Relaxed structures: Bi2O2Te

In Bi2O2Te, one Te atom in 5 was replaced by As, Se or Sb. All runs used one cell of 25 atoms, in which the atoms and the lattice relaxed.

Bi2O2Te (I4/mmm), relaxed in r2SCAN+rVV10:
{"group": "I4/mmm", "cell": {"a": 3.974, "c": 12.681}, "sites": [["Bi", "4e", 0, 0, 0.3466], ["O", "4d", 0, 0.5, 0.25], ["Te", "2a", 0, 0, 0]]}

As substituting for Te in Bi2O2Te (I4/mmm), 1 in 5, relaxed in r2SCAN:
{"group": "I4/m", "cell": {"a": 8.851, "c": 12.891}, "sites": [["As", "2a", 0, 0, 0], ["Bi", "4e", 0, 0, 0.3447], ["Bi", "16i", 0.0925, 0.2943, 0.1534], ["O", "4d", 0, 0.5, 0.25], ["O", "16i", 0.1006, 0.8023, 0.2508], ["Te", "8h", 0.1038, 0.3023, 0.5]]}

As substituting for Te in Bi2O2Te (I4/mmm), 1 in 5, relaxed in PBEsol:
{"group": "I4/m", "cell": {"a": 8.799, "c": 12.727}, "sites": [["As", "2a", 0, 0, 0], ["Bi", "4e", 0, 0, 0.3473], ["Bi", "16i", 0.094, 0.2948, 0.1519], ["O", "4d", 0, 0.5, 0.25], ["O", "16i", 0.101, 0.8014, 0.2515], ["Te", "8h", 0.1026, 0.3016, 0.5]]}

As substituting for Te in Bi2O2Te (I4/mmm), 1 in 5, relaxed in r2SCAN+rVV10:
{"group": "I4/m", "cell": {"a": 8.816, "c": 12.78}, "sites": [["As", "2a", 0, 0, 0], ["Bi", "4e", 0, 0, 0.346], ["Bi", "16i", 0.0931, 0.2945, 0.1527], ["O", "4d", 0, 0.5, 0.25], ["O", "16i", 0.1007, 0.8018, 0.2511], ["Te", "8h", 0.103, 0.3021, 0.5]]}

Se substituting for Te in Bi2O2Te (I4/mmm), 1 in 5, relaxed in r2SCAN:
{"group": "I4/m", "cell": {"a": 8.882, "c": 12.699}, "sites": [["Bi", "4e", 0, 0, 0.3465], ["Bi", "16i", 0.0971, 0.2977, 0.1528], ["O", "4d", 0, 0.5, 0.25], ["O", "16i", 0.0999, 0.8007, 0.2502], ["Se", "2a", 0, 0, 0], ["Te", "8h", 0.1028, 0.3017, 0.5]]}

Se substituting for Te in Bi2O2Te (I4/mmm), 1 in 5, relaxed in PBEsol:
{"group": "I4/m", "cell": {"a": 8.834, "c": 12.531}, "sites": [["Bi", "4e", 0, 0, 0.3488], ["Bi", "16i", 0.0976, 0.2976, 0.1512], ["O", "4d", 0, 0.5, 0.25], ["O", "16i", 0.1002, 0.8004, 0.2505], ["Se", "2a", 0, 0, 0], ["Te", "8h", 0.1014, 0.3011, 0.5]]}

Se substituting for Te in Bi2O2Te (I4/mmm), 1 in 5, relaxed in r2SCAN+rVV10:
{"group": "I4/m", "cell": {"a": 8.848, "c": 12.591}, "sites": [["Bi", "4e", 0, 0, 0.3476], ["Bi", "16i", 0.0973, 0.2976, 0.1522], ["O", "4d", 0, 0.5, 0.25], ["O", "16i", 0.1, 0.8005, 0.2504], ["Se", "2a", 0, 0, 0], ["Te", "8h", 0.1021, 0.3012, 0.5]]}

Sb substituting for Te in Bi2O2Te (I4/mmm), 1 in 5, relaxed in r2SCAN:
{"group": "I4/m", "cell": {"a": 8.881, "c": 13.003}, "sites": [["Bi", "4e", 0, 0, 0.3436], ["Bi", "16i", 0.0951, 0.2965, 0.1547], ["O", "4d", 0, 0.5, 0.25], ["O", "16i", 0.1005, 0.8018, 0.2507], ["Sb", "2a", 0, 0, 0], ["Te", "8h", 0.1022, 0.302, 0.5]]}

Sb substituting for Te in Bi2O2Te (I4/mmm), 1 in 5, relaxed in PBEsol:
{"group": "I4/m", "cell": {"a": 8.83, "c": 12.831}, "sites": [["Bi", "4e", 0, 0, 0.3457], ["Bi", "16i", 0.0964, 0.2972, 0.1531], ["O", "4d", 0, 0.5, 0.25], ["O", "16i", 0.1008, 0.8012, 0.2509], ["Sb", "2a", 0, 0, 0], ["Te", "8h", 0.1013, 0.3017, 0.5]]}

Sb substituting for Te in Bi2O2Te (I4/mmm), 1 in 5, relaxed in r2SCAN+rVV10:
{"group": "I4/m", "cell": {"a": 8.846, "c": 12.887}, "sites": [["Bi", "4e", 0, 0, 0.3447], ["Bi", "16i", 0.0956, 0.2967, 0.154], ["O", "4d", 0, 0.5, 0.25], ["O", "16i", 0.1006, 0.8015, 0.2509], ["Sb", "2a", 0, 0, 0], ["Te", "8h", 0.1016, 0.3017, 0.5]]}
